Relaxed structures: WMoSe4

Biaxial strain was applied to WMoSe4 in the (0001) plane. Positive strain is tensile. The atoms and the rest of the lattice relaxed, so that the only stress is the imposed one.

WMoSe4 (P-6m2), -1.6% biaxial strain in the (0001) plane, relaxed in PBE+D3(BJ) (VASP):
{"group": "P-6m2", "cell": {"a": 3.227, "c": 12.841}, "sites": [["Mo", "1f", "2/3", "1/3", 0.5], ["Se", "2h", "1/3", "2/3", 0.3681], ["Se", "2i", "2/3", "1/3", 0.133], ["W", "1c", "1/3", "2/3", 0]]}

WMoSe4 (P-6m2), -0.8% biaxial strain in the (0001) plane, relaxed in PBE+D3(BJ) (VASP):
{"group": "P-6m2", "cell": {"a": 3.253, "c": 12.8}, "sites": [["Mo", "1f", "2/3", "1/3", 0.5], ["Se", "2h", "1/3", "2/3", 0.3684], ["Se", "2i", "2/3", "1/3", 0.1326], ["W", "1c", "1/3", "2/3", 0]]}

WMoSe4 (P-6m2), +0.8% biaxial strain in the (0001) plane, relaxed in PBE+D3(BJ) (VASP):
{"group": "P-6m2", "cell": {"a": 3.306, "c": 12.717}, "sites": [["Mo", "1f", "2/3", "1/3", 0.5], ["Se", "2h", "1/3", "2/3", 0.369], ["Se", "2i", "2/3", "1/3", 0.1319], ["W", "1c", "1/3", "2/3", 0]]}

WMoSe4 (P-6m2), +1.6% biaxial strain in the (0001) plane, relaxed in PBE+D3(BJ) (VASP):
{"group": "P-6m2", "cell": {"a": 3.332, "c": 12.679}, "sites": [["Mo", "1f", "2/3", "1/3", 0.5], ["Se", "2h", "1/3", "2/3", 0.3693], ["Se", "2i", "2/3", "1/3", 0.1315], ["W", "1c", "1/3", "2/3", 0]]}

WMoSe4 (P-6m2), +1.6% biaxial strain in the (0001) plane, other dimensions held, relaxed in PBE+D3(BJ) (VASP):
{"group": "P-6m2", "cell": {"a": 3.332, "c": 12.757}, "sites": [["Mo", "1f", "2/3", "1/3", 0.5], ["Se", "2h", "1/3", "2/3", 0.3701], ["Se", "2i", "2/3", "1/3", 0.1308], ["W", "1c", "1/3", "2/3", 0]]}
